Relaxed structures: Rb2NaRuF6

Films of Rb2NaRuF6 with (110) faces were cut to different thicknesses. Each has the bulk's composition, and bare surfaces. The in-plane lattice was held at the bulk's, and all atoms relaxed.

Rb2NaRuF6 (Fm-3m), spin-polarized, relaxed in r2SCAN:
{"group": "Fm-3m", "cell": {"a": 8.495}, "sites": [["F", "24e", 0, 0, 0.2643], ["Na", "4a", 0, 0, 0], ["Rb", "8c", 0.25, 0.25, 0.25], ["Ru", "4b", 0, 0, 0.5]]}

Rb2NaRuF6 (Fm-3m), spin-polarized, relaxed in r2SCAN+D3(BJ):
{"group": "Fm-3m", "cell": {"a": 8.451}, "sites": [["F", "24e", 0, 0, 0.2634], ["Na", "4a", 0, 0, 0], ["Rb", "8c", 0.25, 0.25, 0.25], ["Ru", "4b", 0, 0, 0.5]]}

The (110) surface of Rb2NaRuF6 (Fm-3m), 6.0 Å film, spin-polarized, relaxed in r2SCAN:
20
Lattice="6.0078 0 0 0 8.4963 0 0 0 18.8241" pbc="T T F"
F 1.556 0 6.718
F 4.452 0 6.718
Na 3.004 4.248 7.921
Ru 3.004 0 8.002
Rb 0 1.933 7.969
F 3.004 2.066 7.985
F 3.004 6.43 7.985
Rb 0 6.563 7.969
F 1.373 4.248 9.325
F 4.635 4.248 9.325
F 1.631 0 9.5
F 4.377 0 9.5
F 0 2.182 10.839
Ru 0 4.248 10.822
F 0 6.314 10.839
Na 0 0 10.903
Rb 3.004 2.315 10.855
Rb 3.004 6.181 10.855
F 1.448 4.248 12.106
F 4.56 4.248 12.106

The (110) surface of Rb2NaRuF6 (Fm-3m), 6.0 Å film, spin-polarized, relaxed in PBEsol:
20
Lattice="6.007 0 0 0 8.4951 0 0 0 18.8241" pbc="T T F"
F 1.563 0 6.736
F 4.444 0 6.736
Na 3.003 4.248 7.904
Ru 3.003 0 8.024
Rb 0 1.909 7.988
F 3.003 2.052 7.999
F 3.003 6.443 7.999
Rb 0 6.586 7.988
F 1.369 4.248 9.309
F 4.638 4.248 9.309
F 1.635 0 9.515
F 4.372 0 9.515
F 0 2.195 10.825
Rb 3.003 2.339 10.837
Ru 0 4.248 10.8
Rb 3.003 6.157 10.837
F 0 6.3 10.825
Na 0 0 10.92
F 1.441 4.248 12.088
F 4.566 4.248 12.088

The (110) surface of Rb2NaRuF6 (Fm-3m), 6.0 Å film, spin-polarized, relaxed in r2SCAN+D3(BJ):
20
Lattice="5.9755 0 0 0 8.4507 0 0 0 18.8241" pbc="T T F"
F 1.542 0 6.708
F 4.434 0 6.708
Na 2.988 4.225 7.916
Ru 2.988 0 7.993
Rb 0 1.931 7.97
F 2.988 2.062 7.978
F 2.988 6.389 7.978
Rb 0 6.52 7.97
F 1.37 4.225 9.332
F 4.606 4.225 9.332
F 1.618 0 9.492
F 4.358 0 9.492
F 0 2.163 10.847
Ru 0 4.225 10.831
F 0 6.287 10.847
Na 0 0 10.908
Rb 2.988 2.295 10.854
Rb 2.988 6.156 10.854
F 1.446 4.225 12.116
F 4.53 4.225 12.116

The (110) surface of Rb2NaRuF6 (Fm-3m), 9.0 Å film, spin-polarized, relaxed in r2SCAN:
30
Lattice="6.0078 0 0 0 8.4963 0 0 0 21.8276" pbc="T T F"
F 1.555 0 6.628
F 4.453 0 6.628
Ru 3.004 0 7.917
Rb 0 1.92 7.89
F 3.004 2.07 7.934
F 3.004 6.426 7.934
Rb 0 6.576 7.89
Na 3.004 4.248 8.045
F 1.586 0 9.366
F 4.422 0 9.366
F 1.361 4.248 9.432
F 4.647 4.248 9.432
Na 0 0 10.914
Rb 3.004 2.1 10.914
F 0 2.261 10.914
Ru 0 4.248 10.914
F 0 6.235 10.914
Rb 3.004 6.396 10.914
F 1.361 4.248 12.395
F 4.647 4.248 12.395
F 1.586 0 12.462
F 4.422 0 12.462
Na 3.004 4.248 13.783
Ru 3.004 0 13.911
Rb 0 1.92 13.937
F 3.004 2.07 13.894
F 3.004 6.426 13.894
Rb 0 6.576 13.937
F 1.555 0 15.199
F 4.453 0 15.199

The (110) surface of Rb2NaRuF6 (Fm-3m), 9.0 Å film, spin-polarized, relaxed in PBEsol:
30
Lattice="6.007 0 0 0 8.4951 0 0 0 21.8276" pbc="T T F"
F 1.56 0 6.649
F 4.447 0 6.649
Ru 3.003 0 7.924
F 3.003 2.045 7.935
F 3.003 6.45 7.935
Rb 0 1.925 7.952
Na 3.003 4.248 8.045
Rb 0 6.57 7.952
F 1.6 0 9.362
F 4.407 0 9.362
F 1.349 4.248 9.41
F 4.658 4.248 9.41
Na 0 0 10.914
Rb 3.003 2.134 10.914
F 0 2.246 10.914
Ru 0 4.248 10.914
F 0 6.249 10.914
Rb 3.003 6.361 10.914
F 1.349 4.248 12.417
F 4.658 4.248 12.417
F 1.6 0 12.466
F 4.407 0 12.466
Na 3.003 4.248 13.783
Ru 3.003 0 13.903
Rb 0 1.925 13.876
F 3.003 2.045 13.893
F 3.003 6.45 13.893
Rb 0 6.57 13.876
F 1.56 0 15.179
F 4.447 0 15.179

The (110) surface of Rb2NaRuF6 (Fm-3m), 9.0 Å film, spin-polarized, relaxed in r2SCAN+D3(BJ):
30
Lattice="5.9755 0 0 0 8.4507 0 0 0 21.8276" pbc="T T F"
F 1.541 0 6.631
F 4.435 0 6.631
Ru 2.988 0 7.918
Rb 0 1.924 7.906
F 2.988 2.063 7.933
F 2.988 6.387 7.933
Rb 0 6.526 7.906
Na 2.988 4.225 8.035
F 1.576 0 9.368
F 4.4 0 9.368
F 1.358 4.225 9.428
F 4.618 4.225 9.428
Na 0 0 10.914
Rb 2.988 2.1 10.914
F 0 2.238 10.914
Ru 0 4.225 10.914
F 0 6.213 10.914
Rb 2.988 6.351 10.914
F 1.358 4.225 12.4
F 4.618 4.225 12.4
F 1.576 0 12.46
F 4.4 0 12.46
Na 2.988 4.225 13.792
Ru 2.988 0 13.91
Rb 0 1.924 13.921
F 2.988 2.063 13.895
F 2.988 6.387 13.895
Rb 0 6.526 13.921
F 1.541 0 15.197
F 4.435 0 15.197

The (110) surface of Rb2NaRuF6 (Fm-3m), 12.0 Å film, spin-polarized, relaxed in r2SCAN:
40
Lattice="6.0078 0 0 0 8.4963 0 0 0 24.8311" pbc="T T F"
F 1.559 0 6.642
F 4.449 0 6.642
Ru 3.004 0 7.934
Rb 0 1.915 7.897
F 3.004 2.068 7.94
F 3.004 6.428 7.94
Rb 0 6.581 7.897
Na 3.004 4.248 7.997
F 1.586 0 9.386
F 4.422 0 9.386
F 1.371 4.248 9.389
F 4.636 4.248 9.389
Rb 3.004 2.118 10.888
F 0 2.26 10.876
Ru 0 4.248 10.859
F 0 6.236 10.876
Rb 3.004 6.378 10.888
Na 0 0 10.967
F 1.411 4.248 12.295
F 4.597 4.248 12.295
F 1.593 0 12.537
F 4.415 0 12.537
Rb 0 2.13 13.943
Na 3.004 4.248 13.864
Rb 0 6.367 13.943
Ru 3.004 0 13.972
F 3.004 1.988 13.955
F 3.004 6.508 13.955
F 1.632 0 15.442
F 4.375 0 15.442
F 1.418 4.248 15.445
F 4.59 4.248 15.445
Na 0 0 16.834
F 0 2.18 16.891
Rb 3.004 2.333 16.934
Ru 0 4.248 16.898
Rb 3.004 6.163 16.934
F 0 6.317 16.891
F 1.445 4.248 18.189
F 4.563 4.248 18.189

The (110) surface of Rb2NaRuF6 (Fm-3m), 12.0 Å film, spin-polarized, relaxed in PBEsol:
40
Lattice="6.007 0 0 0 8.4951 0 0 0 24.8311" pbc="T T F"
F 1.566 0 6.666
F 4.441 0 6.666
Ru 3.003 0 7.947
Rb 0 1.918 7.966
F 3.003 2.04 7.95
Na 3.003 4.248 8.008
F 3.003 6.455 7.95
Rb 0 6.577 7.966
F 1.601 0 9.384
F 4.406 0 9.384
F 1.36 4.248 9.369
F 4.647 4.248 9.369
Ru 0 4.248 10.846
Rb 3.003 2.116 10.938
F 0 2.246 10.859
F 0 6.249 10.859
Rb 3.003 6.379 10.938
Na 0 0 10.988
F 1.403 4.248 12.284
F 4.604 4.248 12.284
F 1.601 0 12.547
F 4.406 0 12.547
Na 3.003 4.248 13.843
Rb 0 2.131 13.893
Rb 0 6.364 13.893
Ru 3.003 0 13.985
F 3.003 2.001 13.972
F 3.003 6.494 13.972
F 1.402 4.248 15.447
F 4.604 4.248 15.447
F 1.644 0 15.462
F 4.363 0 15.462
Na 0 0 16.823
F 0 2.208 16.881
Rb 3.003 2.33 16.865
Ru 0 4.248 16.884
Rb 3.003 6.165 16.865
F 0 6.287 16.881
F 1.437 4.248 18.165
F 4.57 4.248 18.165

The (110) surface of Rb2NaRuF6 (Fm-3m), 12.0 Å film, spin-polarized, relaxed in r2SCAN+D3(BJ):
40
Lattice="5.9755 0 0 0 8.4507 0 0 0 24.8311" pbc="T T F"
F 1.545 0 6.647
F 4.43 0 6.647
Ru 2.988 0 7.938
Rb 0 1.917 7.917
F 2.988 2.062 7.945
F 2.988 6.389 7.945
Rb 0 6.533 7.917
Na 2.988 4.225 7.996
F 1.576 0 9.392
F 4.4 0 9.392
F 1.368 4.225 9.394
F 4.607 4.225 9.394
Rb 2.988 2.111 10.9
F 0 2.239 10.882
Ru 0 4.225 10.865
F 0 6.212 10.882
Rb 2.988 6.339 10.9
Na 0 0 10.97
F 1.407 4.225 12.303
F 4.569 4.225 12.303
F 1.581 0 12.528
F 4.395 0 12.528
F 2.988 1.987 13.949
Rb 0 2.114 13.931
Na 2.988 4.225 13.861
Rb 0 6.337 13.931
F 2.988 6.464 13.949
Ru 2.988 0 13.966
F 1.619 0 15.437
F 4.356 0 15.437
F 1.412 4.225 15.439
F 4.564 4.225 15.439
Na 0 0 16.835
F 0 2.164 16.887
Rb 2.988 2.308 16.914
Ru 0 4.225 16.893
Rb 2.988 6.143 16.914
F 0 6.287 16.887
F 1.443 4.225 18.184
F 4.533 4.225 18.184
